Computed properties of TiRhCoPb (R3m)

This crystal was modelled from TiRhCoSn (F-43m) by replacing Sn by Pb.

PBEsol: plane-wave DFT (VASP), gave the structure
PET-OMat-S: machine-learned potential, relaxed for itself
r2SCAN: meta-GGA DFT (VASP), at the PBEsol geometry
MS1: meta-GGA DFT (VASP), at the PBEsol geometry

Computing times, on virtual CPUs of a shared Intel Xeon server
Method | k-points | One run
PBEsol (VASP) | 10×10×10 | not given
r2SCAN (VASP) | 10×10×10 | not given
MS1 (VASP) | 10×10×10 | not given
PET-OMat-S | n/a | under 1 s on 1 CPU
PBEsol+DMFT (w2dynamics) | 14×14×14 | 13 min on 8 CPUs
One run is the wall time to compute the 8-atom cell from scratch, at fixed geometry with those k-points, plus any analysis of its bands, orbitals and charges, which differs between methods. DMFT's k-points and times are for primitive cells, which can have fewer atoms, and one run covers its bands and all the iterations of its loop.

The relaxed crystal lies within 0.1 Å of the higher symmetry F-43m. In a test of crystals so near a higher symmetry, about one in twenty had stopped over 1 meV per atom short of its minimum. Spin-orbit coupling is left out of the properties listed below, though the crystal holds Pb. MS1 is a meta-GGA “made simple”, with one fitted parameter. MS1 typically makes a semiconductor's gap 0.6 eV too narrow. Bulk TiRhCoPb was computed with one antiparallel order, which can lower its symmetry. At its relaxed geometry under PBEsol, the parallel order ends about 35 meV per magnetic atom higher, and no other order was tried.

Property | Method and value
Band gap (eV) | PBEsol gives 0.09, r2SCAN gives 0.22, MS1 gives 0.20
Formation energy (eV/atom) | PBEsol gives −0.195, PET-OMat-S gives −0.165
Volume per atom (Å³) | PBEsol gives 15.28, PET-OMat-S gives 16.01
Bulk modulus (GPa) | PET-OMat-S gives 145

Dynamical mean-field theory (PBEsol+DMFT in w2dynamics; U = 7.3 eV and J = 0.88 eV on Co d; U = 4.5 eV and J = 0.67 eV on Rh d; U = 3.7 eV and J = 0.57 eV on Ti d) describes the paramagnet at 600 K. Such results depend on U and J. The paramagnet is a bad metal, in which d electrons of Co scatter too strongly to form quasiparticles, so it has no mass enhancement. It has unscreened d moments of up to 1.1 μB.

At 0 K, PET-OMat-S finds no imaginary vibration in a supercell of 32 atoms.

The crystal is trigonal (R3m). Its 8-atom cell in extended XYZ format, in Å:
8
Lattice="0 3.1215 3.1215 3.1215 -3.1215 0 3.14 6.2615 -3.14" pbc="T T T"
Ti 6.259 3.137 -3.137
Ti 3.128 3.128 -0.006
Co 1.582 4.704 1.539
Co 4.713 4.713 -1.591
Rh 1.552 1.552 1.569
Rh 4.683 1.561 -1.561
Pb 3.126 0.004 -0.004
Pb 3.135 6.256 -0.013